Relaxed structures: GaAlP2

Films of GaAlP2 with (11-20) faces were cut to different thicknesses. Each has the bulk's composition, and bare surfaces. The in-plane lattice was held at the bulk's, and all atoms relaxed.

GaAlP2 (R-3m), relaxed in HSE06:
{"group": "R-3m", "cell": {"a": 3.855, "c": 38.836}, "sites": [["Al", "6c", 0, 0, 0.4665], ["Ga", "6c", 0, 0, 0.0318], ["P", "6c", 0, 0, 0.2226], ["P", "6c", 0, 0, 0.2794]]}

GaAlP2 (R-3m), relaxed in r2SCAN+rVV10:
{"group": "R-3m", "cell": {"a": 3.841, "c": 38.721}, "sites": [["Al", "6c", 0, 0, 0.4664], ["Ga", "6c", 0, 0, 0.0316], ["P", "6c", 0, 0, 0.2227], ["P", "6c", 0, 0, 0.2798]]}

The (11-20) surface of GaAlP2 (R-3m), 3.8 Å film, relaxed in HSE06:
16
Lattice="13.1354 -0.0035 0 -1.1299 6.5816 0 0 0 14.9196" pbc="T T F"
P 1.877 1.572 6.196
P 4.053 1.869 6.221
P 7.953 4.709 6.221
P 10.128 5.006 6.196
Al 5.293 0.179 7.219
Ga 0.662 3.256 7.223
Ga 11.344 3.322 7.223
Al 6.712 6.399 7.219
Ga 11.908 0.031 7.696
Al 7.277 3.108 7.701
Al 4.728 3.47 7.701
Ga 0.097 6.547 7.696
P 8.518 1.418 8.699
P 10.693 1.716 8.723
P 1.312 4.863 8.723
P 3.488 5.16 8.699

The (11-20) surface of GaAlP2 (R-3m), 3.8 Å film, relaxed in PBEsol (doubtful: this method may have relaxed the cell to another structure than the given one):
16
Lattice="13.1 0 0 -1.1251 6.5536 0 0 0 14.9196" pbc="T T F"
P 1.859 1.755 6.172
P 4.023 2.111 6.236
P 7.952 4.443 6.236
P 10.116 4.799 6.172
Al 5.321 0.544 7.344
Ga 11.324 3.22 7.342
Ga 0.651 3.334 7.342
Al 6.654 6.01 7.344
Ga 1.213 0.057 7.578
Al 7.217 2.733 7.576
Al 4.758 3.821 7.576
Ga 10.762 6.496 7.578
P 8.514 1.166 8.683
P 10.678 1.522 8.748
P 1.297 5.032 8.748
P 3.461 5.388 8.683

The (11-20) surface of GaAlP2 (R-3m), 3.8 Å film, relaxed in r2SCAN:
16
Lattice="13.1199 -0.0041 0 -1.1289 6.5756 0 0 0 14.9196" pbc="T T F"
P 1.866 1.607 6.208
P 4.044 1.907 6.223
P 7.947 4.664 6.223
P 10.125 4.964 6.208
Al 5.292 0.223 7.219
Ga 0.65 3.277 7.237
Ga 11.341 3.294 7.237
Al 6.699 6.348 7.219
Ga 11.906 0.007 7.682
Al 7.263 3.061 7.701
Al 4.728 3.511 7.701
Ga 0.085 6.565 7.682
P 8.511 1.376 8.696
P 10.689 1.676 8.712
P 1.302 4.895 8.712
P 3.48 5.195 8.696

The (11-20) surface of GaAlP2 (R-3m), 3.8 Å film, relaxed in r2SCAN+rVV10:
16
Lattice="13.0968 -0.0016 0 -1.1256 6.5567 0 0 0 14.9196" pbc="T T F"
P 1.862 1.606 6.202
P 4.037 1.917 6.216
P 7.934 4.638 6.216
P 10.109 4.949 6.202
Al 5.283 0.236 7.219
Ga 0.649 3.269 7.241
Ga 11.322 3.287 7.241
Al 6.689 6.319 7.219
Ga 11.885 0.008 7.678
Al 7.251 3.04 7.7
Al 4.72 3.515 7.7
Ga 0.086 6.547 7.678
P 8.497 1.36 8.704
P 10.672 1.671 8.717
P 1.299 4.884 8.717
P 3.474 5.195 8.704

The (11-20) surface of GaAlP2 (R-3m), 5.8 Å film, relaxed in HSE06:
24
Lattice="13.1354 -0.0035 0 -1.1299 6.5816 0 0 0 16.8391" pbc="T T F"
P 1.912 1.307 6.296
P 4.039 1.97 6.31
P 7.966 4.608 6.31
P 10.093 5.272 6.296
Ga 0.66 3.151 6.813
Ga 11.345 3.427 6.813
Al 5.287 0.133 6.86
Al 6.718 6.445 6.86
Ga 1.197 0.361 8.42
P 8.531 1.539 8.42
P 10.69 1.767 8.42
Al 4.736 2.922 8.42
Al 7.269 3.656 8.42
P 1.315 4.811 8.42
P 3.475 5.039 8.42
Ga 10.809 6.217 8.42
Al 5.287 0.133 9.979
Ga 0.66 3.151 10.026
Ga 11.345 3.427 10.026
Al 6.718 6.445 9.979
P 1.912 1.307 10.543
P 4.039 1.97 10.529
P 7.966 4.608 10.529
P 10.093 5.272 10.543

The (11-20) surface of GaAlP2 (R-3m), 5.8 Å film, relaxed in PBEsol:
24
Lattice="13.1 0 0 -1.1251 6.5536 0 0 0 16.8391" pbc="T T F"
P 1.896 1.294 6.29
P 4.018 1.984 6.296
P 7.957 4.57 6.296
P 10.079 5.26 6.29
Ga 0.648 3.131 6.841
Ga 11.327 3.423 6.841
Al 5.278 0.158 6.89
Al 6.697 6.396 6.89
Ga 1.182 0.381 8.42
P 8.511 1.539 8.42
P 10.673 1.751 8.42
Al 4.725 2.894 8.42
Al 7.25 3.66 8.42
P 1.302 4.803 8.42
P 3.464 5.014 8.42
Ga 10.793 6.173 8.42
Al 5.278 0.158 9.949
Al 6.697 6.396 9.949
Ga 0.648 3.131 9.998
Ga 11.327 3.423 9.998
P 1.896 1.294 10.549
P 4.018 1.984 10.543
P 7.957 4.57 10.543
P 10.079 5.26 10.549

The (11-20) surface of GaAlP2 (R-3m), 5.8 Å film, relaxed in r2SCAN:
24
Lattice="13.1199 -0.0041 0 -1.1289 6.5756 0 0 0 16.8391" pbc="T T F"
P 1.895 1.309 6.299
P 4.03 1.965 6.308
P 7.961 4.606 6.308
P 10.096 5.263 6.299
Ga 0.649 3.151 6.817
Ga 11.342 3.421 6.817
Al 5.282 0.13 6.857
Al 6.709 6.442 6.857
Ga 1.185 0.362 8.42
P 8.523 1.539 8.42
P 10.686 1.765 8.42
Al 4.731 2.914 8.42
Al 7.26 3.658 8.42
P 1.305 4.807 8.42
P 3.468 5.033 8.42
Ga 10.806 6.209 8.42
Al 5.282 0.13 9.982
Ga 0.649 3.151 10.022
Ga 11.342 3.421 10.022
Al 6.709 6.442 9.982
P 1.895 1.309 10.54
P 4.03 1.965 10.531
P 7.961 4.606 10.531
P 10.096 5.263 10.54

The (11-20) surface of GaAlP2 (R-3m), 5.8 Å film, relaxed in r2SCAN+rVV10:
24
Lattice="13.0968 -0.0016 0 -1.1256 6.5567 0 0 0 16.8391" pbc="T T F"
P 1.889 1.302 6.299
P 4.021 1.968 6.307
P 7.951 4.587 6.307
P 10.082 5.253 6.299
Ga 0.647 3.141 6.822
Ga 11.324 3.414 6.822
Al 5.272 0.133 6.853
Al 6.699 6.422 6.853
Ga 1.181 0.362 8.42
P 8.506 1.532 8.42
P 10.668 1.76 8.42
Al 4.722 2.907 8.42
Al 7.25 3.648 8.42
P 1.304 4.795 8.42
P 3.465 5.023 8.42
Ga 10.79 6.193 8.42
Al 5.272 0.133 9.986
Ga 0.647 3.141 10.018
Ga 11.324 3.414 10.018
Al 6.699 6.422 9.986
P 1.889 1.302 10.54
P 4.021 1.968 10.532
P 7.951 4.587 10.532
P 10.082 5.253 10.54

The (11-20) surface of GaAlP2 (R-3m), 7.7 Å film, relaxed in HSE06:
32
Lattice="13.1354 -0.0035 0 -1.1299 6.5816 0 0 0 18.7587" pbc="T T F"
P 1.914 1.35 6.275
P 4.052 1.963 6.287
P 7.954 4.615 6.287
P 10.092 5.228 6.275
Ga 0.657 3.149 6.936
Ga 11.349 3.429 6.936
Al 5.298 0.17 6.987
Al 6.707 6.408 6.987
Ga 1.209 0.273 8.286
Al 4.72 3.03 8.302
Al 7.285 3.548 8.302
Ga 10.797 6.305 8.286
P 8.534 1.487 8.474
P 10.696 1.793 8.478
P 1.31 4.785 8.478
P 3.471 5.091 8.474
P 1.874 1.494 10.28
P 4.036 1.8 10.285
P 7.969 4.778 10.285
P 10.131 5.084 10.28
Al 7.85 0.257 10.457
Ga 11.362 3.014 10.473
Ga 0.644 3.564 10.473
Al 4.156 6.321 10.457
Ga 11.914 0.138 11.822
Al 7.272 3.117 11.772
Al 4.733 3.461 11.772
Ga 0.092 6.44 11.822
P 8.518 1.325 12.472
P 10.657 1.937 12.483
P 1.349 4.641 12.483
P 3.487 5.253 12.472

The (11-20) surface of GaAlP2 (R-3m), 7.7 Å film, relaxed in PBEsol:
32
Lattice="13.1 0 0 -1.1251 6.5536 0 0 0 18.7587" pbc="T T F"
P 1.904 1.344 6.277
P 4.038 1.981 6.273
P 7.937 4.572 6.273
P 10.071 5.21 6.277
Al 5.29 0.215 7.047
Ga 0.645 3.122 6.978
Ga 11.33 3.431 6.978
Al 6.685 6.339 7.047
Ga 1.193 0.282 8.287
Al 4.708 3.028 8.301
Al 7.267 3.526 8.301
Ga 10.782 6.271 8.287
P 8.52 1.476 8.488
P 10.688 1.78 8.491
P 1.287 4.774 8.491
P 3.454 5.077 8.488
P 1.85 1.497 10.267
P 4.017 1.8 10.27
P 7.958 4.753 10.27
P 10.125 5.057 10.267
Al 7.829 0.249 10.458
Ga 11.345 2.994 10.472
Ga 0.63 3.559 10.472
Al 4.146 6.305 10.458
Al 7.248 3.062 11.711
Al 4.727 3.492 11.711
Ga 11.893 0.154 11.78
Ga 0.082 6.399 11.78
P 8.499 1.295 12.486
P 10.634 1.933 12.481
P 1.341 4.62 12.481
P 3.475 5.258 12.486

The (11-20) surface of GaAlP2 (R-3m), 7.7 Å film, relaxed in r2SCAN:
32
Lattice="13.1199 -0.0041 0 -1.1289 6.5756 0 0 0 18.7587" pbc="T T F"
P 1.892 1.353 6.289
P 4.037 1.958 6.285
P 7.954 4.613 6.285
P 10.099 5.219 6.289
Ga 0.645 3.153 6.945
Ga 11.346 3.419 6.945
Al 5.291 0.164 6.965
Al 6.7 6.407 6.965
Ga 1.198 0.276 8.298
Al 4.715 3.026 8.298
Al 7.276 3.546 8.298
Ga 10.793 6.296 8.298
P 8.52 1.481 8.47
P 10.689 1.785 8.474
P 1.302 4.786 8.474
P 3.471 5.09 8.47
P 1.866 1.499 10.284
P 4.036 1.803 10.289
P 7.955 4.769 10.289
P 10.125 5.073 10.284
Al 7.84 0.258 10.461
Ga 11.358 3.008 10.461
Ga 0.633 3.564 10.461
Al 4.151 6.313 10.461
Ga 11.91 0.131 11.814
Al 7.264 3.12 11.794
Al 4.727 3.452 11.794
Ga 0.081 6.44 11.814
P 8.518 1.326 12.473
P 10.664 1.931 12.47
P 1.328 4.64 12.47
P 3.473 5.246 12.473

The (11-20) surface of GaAlP2 (R-3m), 7.7 Å film, relaxed in r2SCAN+rVV10:
32
Lattice="13.0968 -0.0016 0 -1.1256 6.5567 0 0 0 18.7587" pbc="T T F"
P 1.885 1.344 6.291
P 4.026 1.961 6.283
P 7.945 4.594 6.283
P 10.086 5.211 6.291
Al 5.281 0.169 6.962
Ga 0.643 3.141 6.952
Ga 11.328 3.414 6.952
Al 6.69 6.386 6.962
Ga 1.194 0.276 8.302
Al 4.706 3.021 8.297
Al 7.265 3.534 8.297
Ga 10.777 6.279 8.302
P 8.505 1.473 8.472
P 10.672 1.781 8.477
P 1.3 4.774 8.477
P 3.466 5.082 8.472
P 1.862 1.495 10.281
P 4.029 1.804 10.286
P 7.942 4.751 10.286
P 10.109 5.06 10.281
Al 7.828 0.255 10.462
Ga 11.34 3.001 10.457
Ga 0.632 3.554 10.457
Al 4.143 6.3 10.462
Ga 11.891 0.136 11.807
Al 7.253 3.107 11.797
Al 4.718 3.448 11.797
Ga 0.081 6.419 11.807
P 8.508 1.316 12.476
P 10.649 1.933 12.468
P 1.322 4.622 12.468
P 3.464 5.24 12.476

The (11-20) surface of GaAlP2 (R-3m), 9.6 Å film, relaxed in HSE06:
40
Lattice="13.1354 -0.0035 0 -1.1299 6.5816 0 0 0 20.6782" pbc="T T F"
P 1.907 1.326 6.295
P 4.04 1.965 6.303
P 7.966 4.614 6.303
P 10.098 5.252 6.295
Ga 0.655 3.135 6.908
Ga 11.351 3.443 6.908
Al 5.297 0.173 6.956
Al 6.708 6.406 6.956
Ga 1.206 0.29 8.341
Al 4.727 3.008 8.333
Al 7.279 3.57 8.333
Ga 10.799 6.288 8.341
P 8.53 1.506 8.432
P 10.692 1.782 8.434
P 1.313 4.796 8.434
P 3.475 5.072 8.432
Al 7.857 0.206 10.339
P 1.881 1.442 10.339
P 4.056 1.854 10.339
Ga 11.35 3.083 10.339
Ga 0.656 3.495 10.339
P 7.949 4.724 10.339
P 10.124 5.136 10.339
Al 4.148 6.372 10.339
P 8.53 1.506 12.247
P 10.692 1.782 12.244
P 1.313 4.796 12.244
P 3.475 5.072 12.247
Ga 1.206 0.29 12.337
Al 4.727 3.008 12.345
Al 7.279 3.57 12.345
Ga 10.799 6.288 12.337
Al 5.297 0.173 13.722
Al 6.708 6.406 13.722
Ga 0.655 3.135 13.77
Ga 11.351 3.443 13.77
P 1.907 1.326 14.383
P 4.04 1.965 14.375
P 7.966 4.614 14.375
P 10.098 5.252 14.383

The (11-20) surface of GaAlP2 (R-3m), 9.6 Å film, relaxed in r2SCAN+rVV10:
40
Lattice="13.0968 -0.0016 0 -1.1256 6.5567 0 0 0 20.6782" pbc="T T F"
P 1.881 1.319 6.311
P 4.017 1.963 6.301
P 7.954 4.593 6.301
P 10.09 5.236 6.311
Al 5.28 0.172 6.938
Ga 0.641 3.122 6.929
Ga 11.33 3.433 6.929
Al 6.691 6.383 6.938
Al 4.711 2.997 8.331
Al 7.26 3.558 8.331
Ga 1.192 0.29 8.356
P 8.505 1.495 8.431
P 10.671 1.774 8.442
P 1.3 4.782 8.442
P 3.467 5.06 8.431
Ga 10.779 6.265 8.356
Al 7.834 0.204 10.339
P 1.864 1.441 10.339
P 4.045 1.854 10.339
Ga 11.326 3.071 10.339
Ga 0.645 3.484 10.339
P 7.926 4.701 10.339
P 10.107 5.115 10.339
Al 4.137 6.351 10.339
P 8.505 1.495 12.247
P 10.671 1.774 12.236
P 1.3 4.782 12.236
P 3.467 5.06 12.247
Ga 1.192 0.29 12.322
Al 4.711 2.997 12.347
Al 7.26 3.558 12.347
Ga 10.779 6.265 12.322
Al 5.28 0.172 13.741
Ga 0.641 3.122 13.749
Ga 11.33 3.433 13.749
Al 6.691 6.383 13.741
P 1.881 1.319 14.368
P 4.017 1.963 14.377
P 7.954 4.593 14.377
P 10.09 5.236 14.368
